Bi7SbO12 (P1)

Bi7SbO12 was built from Bi2O3 (Pccn) by replacing 12.5% of the Bi by Sb in an ordered pattern.

The geometry is from r2SCAN (our DFT code, 500 eV cutoff). Single-point runs followed with the hybrid HSE06 (our DFT code). Values from PBEsol (our DFT code) follow a separate relaxation.

Computing times, on virtual CPUs of a shared AMD EPYC server
Method | k-points | One run
r2SCAN (our DFT code) | 5×2×4 | 2.7 min on 1 CPU
PBEsol (our DFT code) | 5×2×4 | 89 s on 1 CPU
r2SCAN+D3(BJ) (our DFT code) | 5×2×4 | 54 s on 2 CPUs
TASK (VASP) | 5×2×4 | not given
HSE06 (our DFT code) | 3×1×2 | 71 s on 1 CPU
One run is the wall time to compute the 20-atom cell from scratch, at fixed geometry with those k-points, plus any analysis of its bands, orbitals and charges, which differs between methods.

Spin-orbit coupling is left out of the properties listed below, though the crystal holds Bi and Sb.

Property | Method and value
Band gap (eV) | r2SCAN gives 2.58, HSE06 gives 3.14, PBEsol gives 2.16
Formation energy (eV/atom) | r2SCAN gives −1.297, PBEsol gives −1.242
Volume per atom (Å³) | r2SCAN gives 18.06, PBEsol gives 17.49
Mean static permittivity | PBEsol gives 30.2
Bulk modulus (GPa) | PBEsol gives 27

In r2SCAN the gap is direct; the valence edge is mainly O p.

At 0 K, r2SCAN finds no imaginary vibration at the zone centre.

The crystal is triclinic (P1). Its primitive cell in POSCAR format:
Bi7SbO12
1.0
5.1105 0.0026 0.0025
0.0067 12.6607 0.05
0.0029 0.0224 5.5822
O Sb Bi
12 1 7
Direct
0.7604 0.754 0.4945
0.2473 0.2499 0.5075
0.2485 0.2505 0.0074
0.7653 0.7432 0.0009
0.6324 0.5585 0.8477
0.3662 0.445 0.1594
0.8737 0.9409 0.8392
0.1265 0.0577 0.1677
0.1203 0.4428 0.659
0.8443 0.5569 0.3367
0.3758 0.0572 0.6678
0.6252 0.9431 0.3352
0.5543 0.6272 0.1665
0.4546 0.3756 0.815
0.9621 0.872 0.1901
0.0406 0.1255 0.8179
0.038 0.3731 0.3122
0.9635 0.626 0.6755
0.4594 0.1265 0.317
0.5415 0.8745 0.683